Relaxed structures: Li2Se

In Li2Se, every Li atom was replaced by Na, K or Rb. Each began in the structure of Li2Se, and the atoms and the lattice relaxed within its symmetry.

Li2Se (Fm-3m), relaxed in AM05 (VASP):
{"group": "Fm-3m", "cell": {"a": 5.991}, "sites": [["Li", "8c", 0.25, 0.25, 0.25], ["Se", "4a", 0, 0, 0]]}

Li2Se (Fm-3m), relaxed in PW91 (SIESTA):
{"group": "Fm-3m", "cell": {"a": 6.075}, "sites": [["Li", "8c", 0.25, 0.25, 0.25], ["Se", "4a", 0, 0, 0]]}

Na2Se (Fm-3m), relaxed in AM05 (VASP):
{"group": "Fm-3m", "cell": {"a": 6.817}, "sites": [["Na", "8c", 0.25, 0.25, 0.25], ["Se", "4a", 0, 0, 0]]}

K2Se (Fm-3m), relaxed in AM05 (VASP):
{"group": "Fm-3m", "cell": {"a": 7.697}, "sites": [["K", "8c", 0.25, 0.25, 0.25], ["Se", "4a", 0, 0, 0]]}

K2Se (Fm-3m), relaxed in PW91 (SIESTA):
{"group": "Fm-3m", "cell": {"a": 7.683}, "sites": [["K", "8c", 0.25, 0.25, 0.25], ["Se", "4a", 0, 0, 0]]}

Rb2Se (Fm-3m), relaxed in AM05 (VASP):
{"group": "Fm-3m", "cell": {"a": 8.049}, "sites": [["Rb", "8c", 0.25, 0.25, 0.25], ["Se", "4a", 0, 0, 0]]}

Rb2Se (Fm-3m), relaxed in PW91 (SIESTA):
{"group": "Fm-3m", "cell": {"a": 8.004}, "sites": [["Rb", "8c", 0.25, 0.25, 0.25], ["Se", "4a", 0, 0, 0]]}
